Relaxed structures: SrHfP2O8

In SrHfP2O8, every Hf atom was replaced by Ti or Zr. Each began in the structure of SrHfP2O8, and the atoms and the lattice relaxed within its symmetry.

SrHfP2O8 (P-3m1), unstable to distortion according to a learned potential, relaxed in HSE06 (VASP):
{"group": "P-3m1", "cell": {"a": 5.216, "c": 7.13}, "sites": [["Hf", "1b", 0, 0, 0.5], ["O", "2d", "1/3", "2/3", 0.0318], ["O", "6i", 0.1745, 0.3489, 0.3189], ["P", "2d", "1/3", "2/3", 0.2412], ["Sr", "1a", 0, 0, 0]]}

SrHfP2O8 (P-3m1), unstable to distortion according to a learned potential, relaxed in PBEsol (VASP):
{"group": "P-3m1", "cell": {"a": 5.224, "c": 7.017}, "sites": [["Hf", "1b", 0, 0, 0.5], ["O", "2d", "1/3", "2/3", 0.02], ["O", "6i", 0.1736, 0.3471, 0.3154], ["P", "2d", "1/3", "2/3", 0.2349], ["Sr", "1a", 0, 0, 0]]}

SrHfP2O8 (P-3m1), unstable to distortion according to a learned potential, relaxed in r2SCAN (VASP):
{"group": "P-3m1", "cell": {"a": 5.216, "c": 7.046}, "sites": [["Hf", "1b", 0, 0, 0.5], ["O", "2d", "1/3", "2/3", 0.0245], ["O", "6i", 0.1743, 0.3487, 0.3164], ["P", "2d", "1/3", "2/3", 0.2371], ["Sr", "1a", 0, 0, 0]]}

SrHfP2O8 (P-3m1), unstable to distortion according to a learned potential, relaxed in BEEF-vdW (VASP):
{"group": "P-3m1", "cell": {"a": 5.274, "c": 7.214}, "sites": [["Hf", "1b", 0, 0, 0.5], ["O", "2d", "1/3", "2/3", 0.033], ["O", "6i", 0.1745, 0.3491, 0.3195], ["P", "2d", "1/3", "2/3", 0.2421], ["Sr", "1a", 0, 0, 0]]}

SrHfP2O8 (P-3m1), unstable to distortion according to a learned potential, relaxed in LAK (VASP):
{"group": "P-3m1", "cell": {"a": 5.224, "c": 7.078}, "sites": [["Hf", "1b", 0, 0, 0.5], ["O", "2d", "1/3", "2/3", 0.025], ["O", "6i", 0.1744, 0.3488, 0.3158], ["P", "2d", "1/3", "2/3", 0.2369], ["Sr", "1a", 0, 0, 0]]}

SrTiP2O8 (P-3m1), unstable to distortion according to a learned potential, relaxed in PBEsol (VASP):
{"group": "P-3m1", "cell": {"a": 5.133, "c": 6.842}, "sites": [["O", "2d", "1/3", "2/3", 0.0257], ["O", "6i", 0.1703, 0.3406, 0.3263], ["P", "2d", "1/3", "2/3", 0.2464], ["Sr", "1a", 0, 0, 0], ["Ti", "1b", 0, 0, 0.5]]}

SrTiP2O8 (P-3m1), unstable to distortion according to a learned potential, relaxed in r2SCAN (VASP):
{"group": "P-3m1", "cell": {"a": 5.126, "c": 6.881}, "sites": [["O", "2d", "1/3", "2/3", 0.0304], ["O", "6i", 0.1711, 0.3421, 0.327], ["P", "2d", "1/3", "2/3", 0.2484], ["Sr", "1a", 0, 0, 0], ["Ti", "1b", 0, 0, 0.5]]}

SrTiP2O8 (P-3m1), unstable to distortion according to a learned potential, relaxed in BEEF-vdW (VASP):
{"group": "P-3m1", "cell": {"a": 5.182, "c": 7.048}, "sites": [["O", "2d", "1/3", "2/3", 0.0386], ["O", "6i", 0.1712, 0.3424, 0.3295], ["P", "2d", "1/3", "2/3", 0.253], ["Sr", "1a", 0, 0, 0], ["Ti", "1b", 0, 0, 0.5]]}

SrTiP2O8 (P-3m1), unstable to distortion according to a learned potential, relaxed in LAK (VASP):
{"group": "P-3m1", "cell": {"a": 5.138, "c": 6.946}, "sites": [["O", "2d", "1/3", "2/3", 0.0332], ["O", "6i", 0.1712, 0.3423, 0.3268], ["P", "2d", "1/3", "2/3", 0.2495], ["Sr", "1a", 0, 0, 0], ["Ti", "1b", 0, 0, 0.5]]}

SrZrP2O8 (P-3m1), unstable to distortion according to a learned potential, relaxed in PBEsol (VASP):
{"group": "P-3m1", "cell": {"a": 5.246, "c": 7.035}, "sites": [["O", "2d", "1/3", "2/3", 0.0178], ["O", "6i", 0.1742, 0.3484, 0.313], ["P", "2d", "1/3", "2/3", 0.2321], ["Sr", "1a", 0, 0, 0], ["Zr", "1b", 0, 0, 0.5]]}

SrZrP2O8 (P-3m1), unstable to distortion according to a learned potential, relaxed in r2SCAN (VASP):
{"group": "P-3m1", "cell": {"a": 5.241, "c": 7.072}, "sites": [["O", "2d", "1/3", "2/3", 0.0222], ["O", "6i", 0.1751, 0.3501, 0.3135], ["P", "2d", "1/3", "2/3", 0.234], ["Sr", "1a", 0, 0, 0], ["Zr", "1b", 0, 0, 0.5]]}

SrZrP2O8 (P-3m1), unstable to distortion according to a learned potential, relaxed in BEEF-vdW (VASP):
{"group": "P-3m1", "cell": {"a": 5.297, "c": 7.229}, "sites": [["O", "2d", "1/3", "2/3", 0.0308], ["O", "6i", 0.1752, 0.3504, 0.3172], ["P", "2d", "1/3", "2/3", 0.2395], ["Sr", "1a", 0, 0, 0], ["Zr", "1b", 0, 0, 0.5]]}

SrZrP2O8 (P-3m1), unstable to distortion according to a learned potential, relaxed in LAK (VASP):
{"group": "P-3m1", "cell": {"a": 5.253, "c": 7.125}, "sites": [["O", "2d", "1/3", "2/3", 0.0242], ["O", "6i", 0.1752, 0.3503, 0.3134], ["P", "2d", "1/3", "2/3", 0.2348], ["Sr", "1a", 0, 0, 0], ["Zr", "1b", 0, 0, 0.5]]}
